Orthorhombic C2As2Te3 from first principles

This crystal was built from C2N2S3 (Pnma) by replacing S by Te, then replacing N by As.

We optimised the atoms and lattice with plane-wave r2SCAN+rVV10 in our DFT code, keeping the symmetry. We then ran the hybrid HSE06 (our DFT code) and mTASK (VASP) on the result. For comparison we relaxed it with rVV10 (our DFT code).

Computing times, on virtual CPUs of a shared AMD EPYC server
Method | k-points | One run
r2SCAN+rVV10 (our DFT code) | 3×2×6 | 2.6 min on 8 CPUs
r2SCAN+rVV10 (VASP) | 3×2×6 | not given
rVV10 (our DFT code) | 3×2×6 | 5.1 min on 2 CPUs
mTASK (VASP) | 3×2×6 | not given
r2SCAN (our DFT code) | 3×2×6 | 3.2 min on 2 CPUs
HSE06 (our DFT code) | 2×1×3 | 87 s on 4 CPUs
One run is the wall time to compute the 28-atom cell from scratch, at fixed geometry with those k-points, plus any analysis of its bands, orbitals and charges, which differs between methods. Semilocal runs correct the energies, forces and stresses of HSE06 (our DFT code) for a coarse k-mesh, and a single run's time leaves them out.

An atom moved by 1.9 Å as the cell relaxed, so its bonds may not be those that it was built with. Spin-orbit coupling is left out of the properties listed below, though the crystal holds Te. The formation energy's elemental references include diamond-cubic C. mTASK is a more strongly nonlocal form of the meta-GGA TASK, made for the gaps of low-dimensional materials. The HSE06 k-mesh is coarse, which can put its gap about 0.05 eV off.

Orthorhombic, Pnma (No. 62), with a = 11.582 Å, b = 15.115 Å, c = 4.718 Å
C 8d (0.1617, 0.1145, 0.509)
As 8d (0.0528, 0.0855, 0.740)
Te 4c (0.0493, 3/4, 0.117), 8d (0.2898, 0.1357, 0.253)

Property | Method and value
Band gap (eV) | r2SCAN+rVV10 gives 0.37, HSE06 gives 0.53, rVV10 gives 0.16, mTASK gives 0.62
Formation energy (eV/atom) | r2SCAN+rVV10 gives 0.999, rVV10 gives 0.934
Volume per atom (Å³) | r2SCAN+rVV10 gives 29.49, rVV10 gives 30.17

In r2SCAN+rVV10 the gap is indirect; the valence edge is mainly Te p, As p and C p; the conduction edge is mainly Te p and C p.

In r2SCAN+rVV10 it is unstable against its elements.